Relaxed structures: TaP

One point defect at a time was put into TaP: Ta interstitial; C interstitial. The perfect cell has 36 atoms. Its lattice was held, and the atoms relaxed.

TaP (I41md), relaxed in r2SCAN+D3(BJ):
{"group": "I4_1md", "cell": {"a": 3.309, "c": 11.34}, "sites": [["P", "4a", 0, 0, 0.3331], ["Ta", "4a", 0, 0, 0.7501]]}

A neutral Ta interstitial in TaP (I41md), 36-atom cell, relaxed in r2SCAN:
37
Lattice="-4.9819 4.9819 5.7075 4.9819 4.9819 -5.7075 -4.9819 4.9819 -5.7075" pbc="T T T"
Ta -0.086 8.425 -8.755
Ta 0.89 6.643 -7.189
P -3.306 6.643 -6.669
P -3.333 9.954 -6.697
P -0.047 9.991 -6.718
P -3.333 13.295 -6.697
Ta -1.627 8.332 -5.761
Ta -1.686 11.624 -5.744
P 0.065 6.643 -4.981
P -3.317 5.011 -3.887
P -3.317 8.274 -3.887
P -3.429 11.624 -3.931
P 3.281 5.068 -3.801
P -0.056 4.746 -3.699
P -0.056 8.539 -3.699
Ta -5.068 9.842 -3.047
Ta -1.782 3.267 -2.86
Ta 1.691 3.276 -2.86
Ta -4.978 6.643 -2.887
Ta -1.641 6.643 -2.925
Ta 1.544 6.643 -2.893
Ta -1.782 10.018 -2.86
P -1.671 5.002 -1.01
P -5.029 8.276 -1.01
P -1.671 8.284 -1.01
P -1.656 1.661 -0.907
Ta -0.023 6.643 -0.118
Ta -6.609 9.935 -0.053
Ta -0.033 3.325 -0.049
Ta -3.356 6.643 -0.033
Ta -0.033 9.961 -0.049
Ta -3.31 3.557 0.13
Ta -3.31 9.728 0.13
P -1.646 6.643 1.836
P -1.701 3.235 1.907
P -5.036 6.643 1.887
Ta -3.291 5.027 2.847

A neutral Ta interstitial in TaP (I41md), 36-atom cell, relaxed in PBEsol:
37
Lattice="-4.9628 4.9628 5.6443 4.9628 4.9628 -5.6443 -4.9628 4.9628 -5.6443" pbc="T T T"
Ta -0.083 8.396 -8.665
Ta 0.874 6.617 -7.115
P -3.297 6.617 -6.585
P -3.318 9.913 -6.618
P -0.042 9.953 -6.647
P 3.3 6.617 -6.524
Ta -1.615 8.298 -5.701
Ta -1.678 11.58 -5.685
P 0.06 6.617 -4.912
P -3.419 11.58 -3.899
P -3.3 4.991 -3.846
P 3.267 5.054 -3.752
P -3.3 8.243 -3.846
P -0.056 4.714 -3.647
P -0.056 8.521 -3.647
Ta -5.046 9.8 -3.021
Ta -4.953 6.617 -2.863
Ta -1.633 6.617 -2.899
Ta 1.54 6.617 -2.858
Ta -1.783 3.247 -2.827
Ta 1.692 3.258 -2.827
Ta -1.783 9.987 -2.827
P -1.666 4.981 -0.999
P -5.005 8.244 -1.002
P -8.281 8.284 -0.974
P -1.666 8.253 -0.999
Ta -0.036 3.31 -0.051
Ta -0.025 6.617 -0.127
Ta -6.578 9.899 -0.057
Ta -0.036 9.924 -0.051
Ta -3.342 6.617 -0.037
Ta -3.3 3.542 0.126
Ta -3.3 9.692 0.126
P -1.633 6.617 1.815
P -1.696 3.218 1.892
P -5.014 6.617 1.87
Ta -3.271 5.013 2.817

A neutral Ta interstitial in TaP (I41md), 36-atom cell, relaxed in r2SCAN+D3(BJ):
37
Lattice="-4.9639 4.9639 5.6698 4.9639 4.9639 -5.6698 -4.9639 4.9639 -5.6698" pbc="T T T"
Ta -0.086 8.395 -8.699
Ta 0.881 6.619 -7.142
P -3.321 9.917 -6.651
P -0.045 9.954 -6.674
P -3.295 6.619 -6.623
Ta -1.619 8.301 -5.725
Ta -1.68 11.583 -5.708
P 0.06 6.619 -4.941
P -3.303 4.993 -3.861
P -3.303 8.245 -3.861
P -3.416 11.583 -3.909
P 3.269 5.052 -3.773
P -0.056 4.728 -3.672
P -0.056 8.51 -3.672
Ta -5.05 9.806 -3.029
Ta -4.958 6.619 -2.87
Ta -1.636 6.619 -2.906
Ta 1.54 6.619 -2.871
Ta -1.777 3.255 -2.842
Ta 1.686 3.263 -2.842
Ta -1.777 9.982 -2.842
P -1.665 4.983 -1.003
P -5.009 8.247 -1.004
P -8.285 8.284 -0.981
P -1.665 8.255 -1.003
P -1.654 1.655 -0.897
Ta -0.024 6.619 -0.12
Ta -6.583 9.9 -0.056
Ta -0.033 3.312 -0.05
Ta -3.343 6.619 -0.035
Ta -0.033 9.925 -0.05
Ta -3.299 3.544 0.128
Ta -3.299 9.694 0.128
P -1.639 6.619 1.825
P -1.695 3.221 1.897
P -5.017 6.619 1.875
Ta -3.278 5.01 2.828

A neutral C interstitial in TaP (I41md), 36-atom cell, relaxed in r2SCAN:
{"group": "Imm2", "cell": {"a": 9.964, "b": 9.964, "c": 11.415}, "sites": [["C", "2b", 0, 0.5, 0.775], ["P", "2a", 0, 0, 0.672], ["P", "2b", 0, 0.5, 0.4218], ["P", "4c", 0.1653, 0.5, 0.1664], ["P", "4c", 0.1672, 0, 0.92], ["P", "4d", 0, 0.1702, 0.4219], ["P", "4d", 0, 0.3383, 0.6778], ["P", "8e", 0.1601, 0.1744, 0.1676], ["P", "8e", 0.1748, 0.3291, 0.9217], ["Ta", "2a", 0, 0, 0.2539], ["Ta", "2b", 0, 0.5, 0.993], ["Ta", "4c", 0.1638, 0, 0.5042], ["Ta", "4c", 0.1991, 0.5, 0.7563], ["Ta", "4d", 0, 0.1685, 0.9996], ["Ta", "4d", 0, 0.3379, 0.2534], ["Ta", "8e", 0.1658, 0.3362, 0.508], ["Ta", "8e", 0.1688, 0.1668, 0.7537]]}

A neutral C interstitial in TaP (I41md), 36-atom cell, relaxed in PBEsol:
{"group": "Imm2", "cell": {"a": 9.926, "b": 9.926, "c": 11.289}, "sites": [["C", "2b", 0, 0.5, 0.7786], ["P", "2a", 0, 0, 0.6726], ["P", "2b", 0, 0.5, 0.4219], ["P", "4c", 0.1654, 0.5, 0.1663], ["P", "4c", 0.1674, 0, 0.9203], ["P", "4d", 0, 0.1703, 0.4217], ["P", "4d", 0, 0.339, 0.6787], ["P", "8e", 0.1599, 0.1748, 0.1674], ["P", "8e", 0.1752, 0.3293, 0.9219], ["Ta", "2a", 0, 0, 0.2532], ["Ta", "2b", 0, 0.5, 0.9923], ["Ta", "4c", 0.1635, 0, 0.504], ["Ta", "4c", 0.1992, 0.5, 0.7558], ["Ta", "4d", 0, 0.1689, 0.9987], ["Ta", "4d", 0, 0.3381, 0.2531], ["Ta", "8e", 0.1654, 0.3363, 0.508], ["Ta", "8e", 0.1687, 0.1668, 0.7534]]}

A neutral C interstitial in TaP (I41md), 36-atom cell, relaxed in r2SCAN+D3(BJ):
{"group": "Imm2", "cell": {"a": 9.928, "b": 9.928, "c": 11.34}, "sites": [["C", "2b", 0, 0.5, 0.7756], ["P", "2a", 0, 0, 0.6722], ["P", "2b", 0, 0.5, 0.4219], ["P", "4c", 0.1653, 0.5, 0.1664], ["P", "4c", 0.1673, 0, 0.9201], ["P", "4d", 0, 0.1702, 0.4218], ["P", "4d", 0, 0.3386, 0.678], ["P", "8e", 0.16, 0.1746, 0.1675], ["P", "8e", 0.1748, 0.3292, 0.9218], ["Ta", "2a", 0, 0, 0.2537], ["Ta", "2b", 0, 0.5, 0.993], ["Ta", "4c", 0.1637, 0, 0.5042], ["Ta", "4c", 0.1993, 0.5, 0.7561], ["Ta", "4d", 0, 0.1686, 0.9994], ["Ta", "4d", 0, 0.3379, 0.2533], ["Ta", "8e", 0.1657, 0.3362, 0.508], ["Ta", "8e", 0.1687, 0.1668, 0.7536]]}
